Relaxed structures: Sb2CuCS2

In Sb2CuCS2, a fraction x of the Cu atoms was replaced by Ni. Every composition used one cell of 12 atoms with 2 of these sites, and the atoms and the lattice relaxed.

Sb2CuCS2 (Cm), relaxed in PBEsol:
{"group": "Cm", "cell": {"a": 6.234, "b": 3.603, "c": 9.782, "beta": 90.0}, "sites": [["C", "2a", 0.3353, 0, 0.4454], ["Cu", "2a", 0.0036, 0, 0.0067], ["S", "2a", 0.17, 0.5, 0.0899], ["S", "2a", 0.4978, 0.5, 0.7771], ["Sb", "2a", 0.1604, 0.5, 0.6116], ["Sb", "2a", 0.4996, 0.5, 0.3291]]}

Sb4CuNiC2S4 (Cm), relaxed in HSE06:
{"group": "Cm", "cell": {"a": 21.579, "b": 3.632, "c": 6.143, "beta": 103.57}, "sites": [["C", "2a", 0.222, 0.5, 0.3461], ["C", "2a", 0.2254, 0, 0.8507], ["Cu", "2a", 0.0127, 0.5, 0.5419], ["Ni", "2a", 0.4917, 0.5, 0.0188], ["S", "2a", 0.0312, 0.5, 0.92], ["S", "2a", 0.0411, 0, 0.3615], ["S", "2a", 0.3855, 0, 0.3621], ["S", "2a", 0.3859, 0.5, 0.8622], ["Sb", "2a", 0.1713, 0, 0.1439], ["Sb", "2a", 0.1749, 0.5, 0.6503], ["Sb", "2a", 0.3089, 0.5, 0.1861], ["Sb", "2a", 0.3091, 0, 0.6828]]}

Sb2NiCS2 (Cm), relaxed in PBEsol:
{"group": "Cm", "cell": {"a": 6.075, "b": 3.488, "c": 10.222, "beta": 90.35}, "sites": [["C", "2a", 0.1739, 0.5, 0.4494], ["Ni", "2a", 0.003, 0, 0.996], ["S", "2a", 0.3367, 0, 0.0702], ["S", "2a", 0.4966, 0.5, 0.7852], ["Sb", "2a", 0.0024, 0, 0.3384], ["Sb", "2a", 0.3208, 0, 0.6205]]}

Sb2NiCS2 (Cm), relaxed in HSE06:
{"group": "Cm", "cell": {"a": 6.051, "b": 3.476, "c": 10.728, "beta": 90.26}, "sites": [["C", "2a", 0.1753, 0.5, 0.4545], ["Ni", "2a", 0.0009, 0, 0.9896], ["S", "2a", 0.3351, 0, 0.0656], ["S", "2a", 0.4976, 0.5, 0.7757], ["Sb", "2a", 0.0043, 0, 0.3518], ["Sb", "2a", 0.3202, 0, 0.6226]]}
